Tetragonal ScSn2BiO6 from first principles

ScSn2BiO6 was derived from ScPb2NbO6 (P4/mmm; itself made from PbTiO3 by substitution) by replacing Nb by Bi, then replacing Pb by Sn.

Method
PBEsol: plane-wave DFT (Quantum ESPRESSO), gave the structure
MACE-MPA-0: machine-learned potential, relaxed for itself
LDA: plane-wave DFT (VASP), relaxed for itself

Computing times, on virtual CPUs of a shared server
Method | k-points | One run
PBEsol (Quantum ESPRESSO) | 6×6×3 | 3.3 min on 2 CPUs
LDA (VASP) | 6×6×3 | not given
mBJ (VASP) | 6×6×3 | not given
MACE-MPA-0 | n/a | under 1 s on 1 CPU
One run is the wall time to compute the 10-atom cell from scratch, at fixed geometry with those k-points, plus any analysis of its bands, orbitals and charges, which differs between methods.

A machine-learned potential finds that this structure, once disturbed, distorts and gains at least 359 meV per atom.

Structure
The crystal is tetragonal, P4/mmm (No. 123), with a = 4.129 Å, c = 8.208 Å. Its sites are O 2f (0, 1/2, 0), 2h (1/2, 1/2, 0.251), 2e (0, 1/2, 1/2); Sc 1d (1/2, 1/2, 1/2); Bi 1c (1/2, 1/2, 0); Sn 2g (0, 0, 0.290). Bi has 6 O at 2.06 Å.

Properties
Property | Method and value
Formation energy (eV/atom) | PBEsol gives −1.476, MACE-MPA-0 gives −1.609, LDA gives −1.780
Volume per atom (Å³) | PBEsol gives 13.99, MACE-MPA-0 gives 14.71, LDA gives 13.74

It has no band gap in PBEsol.

Stability
At 0 K, MACE-MPA-0 finds it unstable, with imaginary vibration at the zone centre (down to 195i cm⁻¹).